Crystal record: In5AlGa2PAs7 (Pm)

In5AlGa2PAs7 was derived from In5Ga3PAs7 (Pmm2; itself made from InAs by substitution) by replacing 33.3% of the Ga by Al in an ordered pattern.

HSE06: hybrid DFT (VASP), gave the structure
r2SCAN: meta-GGA DFT (VASP), relaxed for itself
SevenNet-0: machine-learned potential, relaxed for itself

Computing times, on virtual CPUs of a shared AMD EPYC server
Method | k-points | One run
HSE06 (VASP) | 4×2×1 | 11 min on 16 CPUs
r2SCAN (VASP) | 7×3×2 | 3.4 min on 8 CPUs
OFR2 (VASP) | 7×3×2 | 5.6 min on 4 CPUs
r2SCAN+rVV10 (VASP) | 7×3×2 | 8.1 min on 6 CPUs
TPSSh (VASP) | 4×2×1 | 3.8 min on 16 CPUs
SevenNet-0 | n/a | 1 s on 1 CPU
One run is the wall time to compute the 16-atom cell from scratch, at fixed geometry with those k-points, plus any analysis of its bands, orbitals and charges, which differs between methods. Semilocal runs correct the energies, forces and stresses of HSE06 (VASP) for a coarse k-mesh, and a single run's time leaves them out.

The formation energy's elemental references include orthorhombic P. The HSE06 k-mesh is coarse, which can put its gap about 0.1 eV off.

Property | HSE06 | r2SCAN | SevenNet-0
Band gap (eV) | 0.82 | 0.46 | n/a
Formation energy (eV/atom) | −0.406 | −0.415 | −0.283
Volume per atom (Å³) | 25.90 | 25.91 | 26.86
Bulk modulus (GPa) | n/a | n/a | 48

In HSE06 the valence edge is mainly As p; the conduction edge is mainly As s, In s and Ga s. Local-orbital WC in the program GPAW disagrees on the band gap, giving 0.00 eV. LDA in the program GPAW disagrees on the band gap, giving 0.00 eV. The tight-binding model GFN1-xTB has no result, as it failed a test of convergence.

At 0 K, SevenNet-0 finds no imaginary vibration in a supercell of 32 atoms.

Monoclinic, Pm (No. 6), with a = 8.356 Å, b = 4.181 Å, c = 11.861 Å, β = 90.0°
P 1b (0.500, 1/2, 0.2315)
Al 1b (0.747, 1/2, 0.1237)
Ga 1a (0.000, 0, 0.8870), 1b (0.252, 1/2, 0.1234)
As 1a (0.759, 0, 0.0101), 1a (0.749, 0, 0.4957), 1a (0.251, 0, 0.4957), 1b (0.500, 1/2, 0.7540), 1b (0.000, 1/2, 0.7689), 1a (0.242, 0, 0.0086), 1b (0.999, 1/2, 0.2352)
In 1a (1/2, 0, 0.3596), 1b (0.755, 1/2, 0.6282), 1b (0.246, 1/2, 0.6284), 1a (0.501, 0, 0.8835), 1a (0.000, 0, 0.3664)